Relaxed structures: Hf2SnSe5Te

One point defect at a time was put into Hf2SnSe5Te: Se vacancy (site 4 of 5); Sn-on-Hf antisite (next to 5 Se and 1 Te); Sn interstitial. The perfect cell has 27 atoms. Its lattice was held, and the atoms relaxed.

Hf2SnSe5Te (Cm), relaxed in r2SCAN+D3(BJ):
{"group": "Cm", "cell": {"a": 14.494, "b": 3.819, "c": 9.152, "beta": 105.66}, "sites": [["Hf", "2a", 0.0149, 0, 0.0002], ["Hf", "2a", 0.1589, 0.5, 0.3349], ["Se", "2a", 0.0288, 0.5, 0.8058], ["Se", "2a", 0.1347, 0, 0.5209], ["Se", "2a", 0.1965, 0, 0.1494], ["Se", "2a", 0.3539, 0.5, 0.4659], ["Se", "2a", 0.4769, 0, 0.1851], ["Sn", "2a", 0.3316, 0, 0.6613], ["Te", "2a", 0.3037, 0.5, 0.8765]]}

Hf2SnSe5Te (Cm), relaxed in rVV10:
{"group": "Cm", "cell": {"a": 14.43, "b": 3.808, "c": 9.364, "beta": 104.06}, "sites": [["Hf", "2a", 0.0164, 0, 0.0056], ["Hf", "2a", 0.1572, 0.5, 0.3359], ["Se", "2a", 0.0335, 0.5, 0.8113], ["Se", "2a", 0.1295, 0, 0.5198], ["Se", "2a", 0.1986, 0, 0.1481], ["Se", "2a", 0.3547, 0.5, 0.4533], ["Se", "2a", 0.4731, 0, 0.1889], ["Sn", "2a", 0.3343, 0, 0.6547], ["Te", "2a", 0.3025, 0.5, 0.8824]]}

A neutral Se vacancy (site 4 of 5) in Hf2SnSe5Te (Cm), 27-atom cell, relaxed in r2SCAN+D3(BJ):
26
Lattice="-7.2459 -5.7291 -0.1239 7.2459 -5.7291 0.1239 -2.6213 0 8.7685" pbc="T T T"
Hf -7.05 -5.729 -0.025
Se -4.757 -5.729 1.191
Se 2.428 -7.545 1.38
Se 2.428 -3.913 1.38
Se -0.974 -5.729 1.601
Se -0.832 -9.541 1.667
Se -0.832 -1.917 1.667
Hf 1.145 -5.729 2.859
Hf 1.475 -9.539 2.957
Hf 1.475 -1.92 2.957
Se -3.322 -7.536 3.987
Se -3.322 -3.922 3.987
Se -6.673 -5.729 4.437
Se 0.652 -7.63 4.579
Se 0.652 -3.829 4.579
Sn -4.086 -9.451 5.81
Sn -4.246 -5.729 5.766
Sn -4.086 -2.007 5.81
Se -1.746 -5.729 7.086
Se -1.601 -9.569 7.154
Se -1.601 -1.889 7.154
Te -5.159 -7.681 7.687
Te -5.159 -3.777 7.687
Te 2.168 -5.729 7.754
Hf -2.438 -7.689 8.732
Hf -2.438 -3.769 8.732

A neutral Se vacancy (site 4 of 5) in Hf2SnSe5Te (Cm), 27-atom cell, relaxed in rVV10:
26
Lattice="-7.2125 -5.7118 -0.1981 7.2125 -5.7118 0.1981 -2.5237 0 9.0171" pbc="T T T"
Hf -6.946 -5.712 -0.046
Se -4.676 -5.712 1.242
Se 2.405 -7.492 1.501
Se 2.405 -3.932 1.501
Se -1.085 -5.712 1.55
Se -0.855 -9.531 1.749
Se -0.855 -1.893 1.749
Hf 0.999 -5.712 2.977
Hf 1.488 -9.476 3.127
Hf 1.488 -1.947 3.127
Se -3.25 -7.48 4.002
Se -3.25 -3.943 4.002
Se -6.783 -5.712 4.471
Se 0.613 -7.593 4.771
Se 0.613 -3.83 4.771
Sn -3.729 -9.679 5.627
Sn -3.729 -1.744 5.627
Sn -4.304 -5.712 5.88
Se -1.705 -5.712 7.337
Se -1.37 -9.566 7.445
Se -1.37 -1.857 7.445
Te -5.031 -8.142 7.805
Te -5.031 -3.282 7.805
Te 2.115 -5.712 8.334
Hf -2.338 -7.702 9.008
Hf -2.338 -3.721 9.008

A neutral Sn-on-Hf antisite (next to 5 Se and 1 Te) in Hf2SnSe5Te (Cm), 27-atom cell, relaxed in r2SCAN+D3(BJ):
27
Lattice="-7.2459 -5.7291 -0.1239 7.2459 -5.7291 0.1239 -2.6213 0 8.7685" pbc="T T T"
Hf 0.188 -7.597 0.044
Hf 0.188 -3.861 0.044
Se -4.829 -5.729 1.203
Se 2.448 -7.643 1.36
Se 2.448 -3.815 1.36
Se -0.845 -9.503 1.663
Se -0.83 -5.729 1.66
Se -0.845 -1.955 1.663
Hf 1.412 -9.539 2.978
Hf 1.461 -5.729 3.008
Hf 1.412 -1.919 2.978
Se -3.331 -7.591 4.03
Se -3.331 -3.868 4.03
Se 3.946 -5.729 4.135
Se -6.68 -5.729 4.476
Se 0.629 -7.629 4.63
Se 0.629 -3.829 4.63
Sn -4.07 -9.517 5.735
Sn -4.07 -1.941 5.735
Sn -4.233 -5.729 5.76
Se -1.672 -9.491 7.053
Se -1.708 -5.729 7.089
Se -1.672 -1.968 7.053
Te -5.153 -7.667 7.636
Te -5.153 -3.791 7.636
Te 2.089 -5.729 7.685
Sn -9.745 -5.729 8.597

A neutral Sn-on-Hf antisite (next to 5 Se and 1 Te) in Hf2SnSe5Te (Cm), 27-atom cell, relaxed in rVV10:
27
Lattice="-7.2125 -5.7118 -0.1981 7.2125 -5.7118 0.1981 -2.5237 0 9.0171" pbc="T T T"
Hf 0.204 -7.569 0.097
Hf 0.204 -3.855 0.097
Se -4.761 -5.712 1.209
Se 2.475 -7.609 1.434
Se 2.475 -3.814 1.434
Se -0.91 -5.712 1.699
Se -0.87 -9.463 1.757
Se -0.87 -1.96 1.757
Hf 1.411 -9.492 3.107
Hf 1.408 -5.712 3.139
Hf 1.411 -1.932 3.107
Se -3.25 -7.487 4.038
Se -3.25 -3.937 4.038
Se 4.019 -5.712 4.129
Se -6.745 -5.712 4.522
Se 0.608 -7.602 4.782
Se 0.608 -3.821 4.782
Sn -3.8 -9.482 5.774
Sn -3.8 -1.942 5.774
Sn -4.302 -5.712 5.915
Se -1.476 -9.43 7.286
Se -1.622 -5.712 7.349
Se -1.476 -1.993 7.286
Te -5.083 -7.845 7.895
Te 2.081 -5.712 7.935
Te -5.083 -3.579 7.895
Sn -9.626 -5.712 8.788

A neutral Sn interstitial in Hf2SnSe5Te (Cm), 27-atom cell, relaxed in r2SCAN+D3(BJ):
28
Lattice="-7.2459 -5.7291 -0.1239 7.2459 -5.7291 0.1239 -2.6213 0 8.7685" pbc="T T T"
Hf -7.113 -5.666 -0.101
Hf 0.116 -7.639 0.031
Hf 0.133 -3.882 0.023
Se -4.763 -5.678 1.11
Se 2.483 -3.871 1.234
Se 2.459 -7.639 1.275
Se -0.731 -1.91 1.639
Se -0.864 -9.549 1.689
Se -0.864 -5.728 1.689
Hf -5.492 -7.639 2.706
Hf 1.461 -9.522 2.867
Hf 1.461 -5.756 2.867
Se -3.228 -7.639 4.016
Se -3.423 -3.873 4.012
Se 3.823 -5.675 4.135
Se -6.519 -5.746 4.398
Sn -1.404 -1.91 4.386
Se 0.477 -7.639 4.485
Se 0.727 -3.803 4.522
Sn -4.088 -9.506 5.859
Sn -4.088 -5.771 5.859
Sn 2.696 -7.639 5.957
Se -1.648 -9.527 7.132
Se -1.648 -5.751 7.132
Se -1.753 -1.91 7.212
Te -5.177 -7.639 7.715
Te -5.196 -3.882 7.745
Te 2.05 -5.666 7.869

A neutral Sn interstitial in Hf2SnSe5Te (Cm), 27-atom cell, relaxed in rVV10:
28
Lattice="-7.2125 -5.7118 -0.1981 7.2125 -5.7118 0.1981 -2.5237 0 9.0171" pbc="T T T"
Hf -7.056 -5.671 -0.164
Hf 0.154 -7.616 0.023
Hf 0.156 -3.849 0.034
Se -4.702 -5.669 1.12
Se 2.511 -3.85 1.318
Se 2.495 -7.616 1.36
Se -0.9 -9.522 1.717
Se -0.9 -5.71 1.717
Se -0.761 -1.904 1.7
Hf -5.459 -7.616 2.782
Hf 1.422 -9.499 2.963
Hf 1.422 -5.732 2.963
Se -3.122 -7.616 4.029
Se -3.371 -3.893 4.019
Se 3.841 -5.626 4.217
Se -6.475 -5.704 4.494
Sn -1.412 -1.904 4.546
Se 0.383 -7.616 4.607
Se 0.738 -3.816 4.692
Sn -3.933 -9.476 5.992
Sn -3.933 -5.755 5.992
Sn 2.625 -7.616 6.122
Se -1.466 -9.508 7.369
Se -1.466 -5.723 7.369
Se -1.573 -1.904 7.455
Te -5.08 -7.616 7.929
Te -5.104 -3.883 7.966
Te 2.108 -5.637 8.165
